Relaxed structures: RbKP6

The Rb and K atoms of RbKP6 were arranged in different patterns on the sites that they share. All patterns used one cell of 16 atoms with 4 of these sites, and the atoms and the lattice relaxed.

RbKP6 (I422), relaxed in HSE06 (VASP):
{"group": "I422", "cell": {"a": 7.785, "c": 8.9}, "sites": [["K", "2b", 0, 0, 0.5], ["P", "4d", 0, 0.5, 0.25], ["P", "8j", 0.1759, 0.3241, 0.75], ["Rb", "2a", 0, 0, 0]]}

RbKP6 (I422), relaxed in r2SCAN (VASP):
{"group": "I422", "cell": {"a": 7.779, "c": 8.593}, "sites": [["K", "2b", 0, 0, 0.5], ["P", "4d", 0, 0.5, 0.25], ["P", "8j", 0.1765, 0.3235, 0.75], ["Rb", "2a", 0, 0, 0]]}

RbKP6 (P4/nbm), relaxed in PBEsol (GPAW):
{"group": "P4/nbm", "origin": 2, "cell": {"a": 7.521, "c": 8.587}, "sites": [["K", "2b", 0.25, 0.25, 0.5], ["P", "4h", 0.25, 0.75, 0.2629], ["P", "8m", 0.0647, 0.5647, 0.7366], ["Rb", "2a", 0.25, 0.25, 0]]}

RbKP6 (P4/nbm), relaxed in r2SCAN (VASP):
{"group": "P4/nbm", "origin": 2, "cell": {"a": 7.77, "c": 8.598}, "sites": [["K", "2b", 0.25, 0.25, 0.5], ["P", "4h", 0.25, 0.75, 0.2607], ["P", "8m", 0.0733, 0.5733, 0.7382], ["Rb", "2a", 0.25, 0.25, 0]]}

RbKP6 (P4/mcc), relaxed in PBEsol (GPAW):
{"group": "P4/mcc", "cell": {"a": 7.523, "c": 8.595}, "sites": [["K", "2c", 0.5, 0.5, 0.25], ["P", "4e", 0, 0.5, 0], ["P", "8m", 0.193, 0.3228, 0], ["Rb", "2a", 0, 0, 0.25]]}

RbKP6 (P4/mcc), relaxed in r2SCAN (VASP):
{"group": "P4/mcc", "cell": {"a": 7.778, "c": 8.573}, "sites": [["K", "2c", 0.5, 0.5, 0.25], ["P", "4e", 0, 0.5, 0], ["P", "8m", 0.1832, 0.3304, 0], ["Rb", "2a", 0, 0, 0.25]]}
